Li6SiCrO8 (Pm)

Li6SiCrO8 was derived from Li6SiMoO8 (Pm; itself made from Li3PO4 by substitution) by replacing Mo by Cr.

The geometry is from PBE (VASP, 520 eV cutoff) under symmetry constraints. Values from the machine-learned potential PET-OMAD-S follow a separate relaxation.

Computing times, on virtual CPUs of a shared server
Method | k-points | One run
PBE (VASP) | 6×5×5 | 3.4 min on 2 CPUs
PET-OMAD-S | n/a | under 1 s on 1 CPU
One run is the wall time to compute the 16-atom cell from scratch, at fixed geometry with those k-points, plus any analysis of its bands, orbitals and charges, which differs between methods.

The properties listed below are for a state without spin. Of similar compositions that were left so, about one in seven turned out to have a magnetic state that lies lower, so the missing moment may come from the set-up.

The crystal is monoclinic (Pm). Its primitive cell in extended XYZ format, in Å:
16
Lattice="4.998 0 0.0019 0 6.2644 0 -0.0017 0 5.4051" pbc="T T T"
Li 2.384 0 1.041
Li 0.014 3.132 4.677
Li 2.384 1.727 3.569
Li 0.025 1.691 1.731
Li 0.025 4.574 1.731
Li 2.384 4.538 3.569
O 4.444 4.901 3.685
O 1.937 3.132 4.763
O 4.136 3.132 0.939
O 1.653 0 4.427
O 1.944 1.768 1.71
O 4.444 1.363 3.685
O 4.482 0 0.634
O 1.944 4.496 1.71
Si 2.485 3.132 0.923
Cr 4.995 0 4.461

Li has 4 O at 1.87 to 2.15 Å; Cr has 4 O at 1.66 Å; Si has 4 O at 1.65 to 1.67 Å.

Band gap (eV): PBE gives 1.41
Formation energy (eV/atom): PBE gives −2.270
Volume per atom (Å³): PBE gives 10.58, PET-OMAD-S gives 10.22
Bulk modulus (GPa): PET-OMAD-S gives 63

In PBE the gap is nearly direct; the valence edge is mainly O p; the conduction edge is mainly Cr d and O p.

At 0 K, PET-OMAD-S finds no imaginary vibration in a supercell of 64 atoms.